Relaxed structures: Hf2Pt9Bi

One point defect at a time was put into Hf2Pt9Bi: Hf vacancy; Pt-on-Hf antisite; Pt vacancy (site 1 of 4). The perfect cell has 24 atoms. Its lattice was held, and the atoms relaxed.

A neutral Hf vacancy in Hf2Pt9Bi (P4/mmm), 24-atom cell, relaxed in r2SCAN:
{"group": "I4mm", "cell": {"a": 5.718, "c": 24.44}, "sites": [["Bi", "2a", 0, 0, 0.4877], ["Bi", "2a", 0, 0, 0.9958], ["Hf", "2a", 0, 0, 0.1743], ["Hf", "2a", 0, 0, 0.3298], ["Hf", "2a", 0, 0, 0.6697], ["Pt", "4b", 0, 0.5, 0.0055], ["Pt", "4b", 0, 0.5, 0.1703], ["Pt", "4b", 0, 0.5, 0.3301], ["Pt", "8c", 0.2445, 0.2445, 0.9071], ["Pt", "8c", 0.2469, 0.2469, 0.7517], ["Pt", "8c", 0.2494, 0.2494, 0.091]]}

A neutral Hf vacancy in Hf2Pt9Bi (P4/mmm), 24-atom cell, relaxed in PBEsol:
{"group": "I4mm", "cell": {"a": 5.688, "c": 24.279}, "sites": [["Bi", "2a", 0, 0, 0.4899], ["Bi", "2a", 0, 0, 0.9967], ["Hf", "2a", 0, 0, 0.1739], ["Hf", "2a", 0, 0, 0.3303], ["Hf", "2a", 0, 0, 0.6699], ["Pt", "4b", 0, 0.5, 0.0039], ["Pt", "4b", 0, 0.5, 0.17], ["Pt", "4b", 0, 0.5, 0.3305], ["Pt", "8c", 0.2447, 0.2447, 0.9077], ["Pt", "8c", 0.2469, 0.2469, 0.7518], ["Pt", "8c", 0.2496, 0.2496, 0.0903]]}

A neutral Pt-on-Hf antisite in Hf2Pt9Bi (P4/mmm), 24-atom cell, relaxed in r2SCAN:
{"group": "I4mm", "cell": {"a": 5.718, "c": 24.44}, "sites": [["Bi", "2a", 0, 0, 0.4909], ["Bi", "2a", 0, 0, 0.9976], ["Hf", "2a", 0, 0, 0.1704], ["Hf", "2a", 0, 0, 0.3304], ["Hf", "2a", 0, 0, 0.6689], ["Pt", "2a", 0, 0, 0.8312], ["Pt", "4b", 0, 0.5, 0.0062], ["Pt", "4b", 0, 0.5, 0.1692], ["Pt", "4b", 0, 0.5, 0.3302], ["Pt", "8c", 0.2485, 0.2485, 0.2493], ["Pt", "8c", 0.2494, 0.2494, 0.5904], ["Pt", "8c", 0.2498, 0.2498, 0.4102]]}

A neutral Pt-on-Hf antisite in Hf2Pt9Bi (P4/mmm), 24-atom cell, relaxed in PBEsol:
{"group": "I4mm", "cell": {"a": 5.688, "c": 24.279}, "sites": [["Bi", "2a", 0, 0, 0.4925], ["Bi", "2a", 0, 0, 0.998], ["Hf", "2a", 0, 0, 0.1702], ["Hf", "2a", 0, 0, 0.3307], ["Hf", "2a", 0, 0, 0.6689], ["Pt", "2a", 0, 0, 0.8314], ["Pt", "4b", 0, 0.5, 0.005], ["Pt", "4b", 0, 0.5, 0.169], ["Pt", "4b", 0, 0.5, 0.3304], ["Pt", "8c", 0.2487, 0.2487, 0.2494], ["Pt", "8c", 0.2494, 0.2494, 0.5898], ["Pt", "8c", 0.2498, 0.2498, 0.4106]]}

A neutral Pt vacancy (site 1 of 4) in Hf2Pt9Bi (P4/mmm), 24-atom cell, relaxed in r2SCAN:
{"group": "I4/mmm", "cell": {"a": 5.718, "c": 24.44}, "sites": [["Bi", "4c", 0, 0.5, 0], ["Hf", "8g", 0, 0.5, 0.168], ["Pt", "2b", 0, 0, 0.5], ["Pt", "4e", 0, 0, 0.167], ["Pt", "4e", 0, 0, 0.3298], ["Pt", "8f", 0.25, 0.25, 0.25], ["Pt", "16m", 0.2463, 0.2463, 0.4112]]}

A neutral Pt vacancy (site 1 of 4) in Hf2Pt9Bi (P4/mmm), 24-atom cell, relaxed in PBEsol:
{"group": "I4/mmm", "cell": {"a": 5.688, "c": 24.279}, "sites": [["Bi", "4c", 0, 0.5, 0], ["Hf", "8g", 0, 0.5, 0.168], ["Pt", "2b", 0, 0, 0.5], ["Pt", "4e", 0, 0, 0.167], ["Pt", "4e", 0, 0, 0.33], ["Pt", "8f", 0.25, 0.25, 0.25], ["Pt", "16m", 0.2465, 0.2465, 0.4113]]}
